Cd2Zn2PbGeO8 (Pmm2)

Cd2Zn2PbGeO8 was built from CdZnSnO4 (Pmc21; itself made from Cd2SnO4 by substitution) by replacing Sn by Pb, then replacing 50% of the Pb by Ge in an ordered pattern.

The geometry is from PBE (420 eV cutoff) under symmetry constraints. Single-point runs followed with the hybrid HSE06. Values from the machine-learned potential MACE-MPA-0+D3(BJ) follow a separate relaxation.

Computing times, on virtual CPUs of a shared Intel Xeon (Granite Rapids) server
Method | k-points | One run
PBE | 7×3×4 | 95 s on 1 CPU
r2SCAN | 7×3×4 | 59 s on 1 CPU
HSE06 | 4×2×2 | 3.2 min on 2 CPUs
MACE-MPA-0+D3(BJ) | n/a | under 1 s on 1 CPU
One run is the wall time to compute the 14-atom cell from scratch, at fixed geometry with those k-points, plus any analysis of its bands, orbitals and charges, which differs between methods.

A machine-learned potential finds that this structure, once disturbed, distorts and gains at least 15 meV per atom. Spin-orbit coupling is left out of the properties listed below, though the crystal holds Pb.

Property | Method and value
Band gap (eV) | PBE gives 0.15, HSE06 gives 1.50
Formation energy (eV/atom) | PBE gives −1.186, MACE-MPA-0+D3(BJ) gives −1.400
Volume per atom (Å³) | PBE gives 13.12, MACE-MPA-0+D3(BJ) gives 12.88
Bulk modulus (GPa) | MACE-MPA-0+D3(BJ) gives 132

The PBE gap is so narrow that the bands may be crossed or inverted.

At 0 K, PBE finds it unstable, with imaginary vibration at the zone centre (down to 59i cm⁻¹).

The crystal is orthorhombic (Pmm2). Its primitive cell in fractional coordinates:
a, b, c = 3.283, 8.932, 6.265 Å; α, β, γ = 90°, 90°, 90°
O 0 0.0152 0.4643
O 0 0.4322 0.4643
O 0 0.0187 0.9643
O 0 0.5349 0.9643
O 0.5 0.7586 0.7201
O 0.5 0.7586 0.2084
O 0.5 0.2322 0.6714
O 0.5 0.2322 0.2572
Zn 0.5 0.8983 0.4643
Zn 0.5 0.1317 0.9643
Cd 0.5 0.4919 0.712
Cd 0.5 0.4919 0.2166
Ge 0 0.2182 0.4643
Pb 0 0.7854 0.9643